Relaxed structures: PdPtTe2

One point defect at a time was put into PdPtTe2: Pt-on-Te antisite (next to 3 Pd); Pd-on-Pt antisite; Pd interstitial. The perfect cell has 28 atoms. Its lattice was held, and the atoms relaxed.

PdPtTe2 (R3m), relaxed in rev-vdW-DF2 (VASP):
{"group": "R3m", "cell": {"a": 4.002, "c": 19.9}, "sites": [["Pd", "3a", 0, 0, 0.631], ["Pt", "3a", 0, 0, 0.3693], ["Te", "3a", 0, 0, 0.0981], ["Te", "3a", 0, 0, 0.9016]]}

A neutral Pt-on-Te antisite (next to 3 Pd) in PdPtTe2 (R3m), 28-atom cell, relaxed in rev-vdW-DF2 (VASP):
{"group": "R3", "cell": {"a": 10.587, "c": 19.9}, "sites": [["Pd", "3a", 0, 0, 0.632], ["Pd", "9b", 0.0548, 0.2381, 0.299], ["Pd", "9b", 0.1611, 0.6997, 0.6269], ["Pt", "3a", 0, 0, 0.3727], ["Pt", "3a", 0, 0, 0.8613], ["Pt", "9b", 0.0384, 0.2437, 0.0378], ["Pt", "9b", 0.1268, 0.6991, 0.3672], ["Te", "3a", 0, 0, 0.0912], ["Te", "9b", 0.0285, 0.2113, 0.7711], ["Te", "9b", 0.0609, 0.2503, 0.5762], ["Te", "9b", 0.1447, 0.723, 0.9026], ["Te", "9b", 0.1451, 0.7209, 0.1002]]}

A neutral Pd-on-Pt antisite in PdPtTe2 (R3m), 28-atom cell, relaxed in rev-vdW-DF2 (VASP):
{"group": "R3", "cell": {"a": 10.587, "c": 19.9}, "sites": [["Pd", "3a", 0, 0, 0.2025], ["Pd", "3a", 0, 0, 0.939], ["Pd", "9b", 0.0474, 0.2391, 0.869], ["Pd", "9b", 0.1425, 0.7141, 0.2025], ["Pt", "9b", 0.0472, 0.2376, 0.6075], ["Pt", "9b", 0.1432, 0.7144, 0.9408], ["Te", "3a", 0, 0, 0.4735], ["Te", "3a", 0, 0, 0.67], ["Te", "9b", 0.0478, 0.2381, 0.3363], ["Te", "9b", 0.0482, 0.2382, 0.1396], ["Te", "9b", 0.1428, 0.7134, 0.4731], ["Te", "9b", 0.1431, 0.7144, 0.6693]]}

A neutral Pd interstitial in PdPtTe2 (R3m), 28-atom cell, relaxed in rev-vdW-DF2 (VASP):
{"group": "R3", "cell": {"a": 10.587, "c": 19.9}, "sites": [["Pd", "3a", 0, 0, 0.0722], ["Pd", "3a", 0, 0, 0.2094], ["Pd", "9b", 0.0497, 0.2394, 0.867], ["Pd", "9b", 0.1353, 0.7049, 0.2029], ["Pt", "3a", 0, 0, 0.9338], ["Pt", "9b", 0.038, 0.235, 0.6066], ["Pt", "9b", 0.1442, 0.7165, 0.943], ["Te", "3a", 0, 0, 0.4747], ["Te", "3a", 0, 0, 0.6689], ["Te", "9b", 0.0482, 0.2364, 0.3397], ["Te", "9b", 0.0538, 0.2441, 0.1435], ["Te", "9b", 0.1431, 0.7206, 0.6655], ["Te", "9b", 0.1453, 0.714, 0.4693]]}
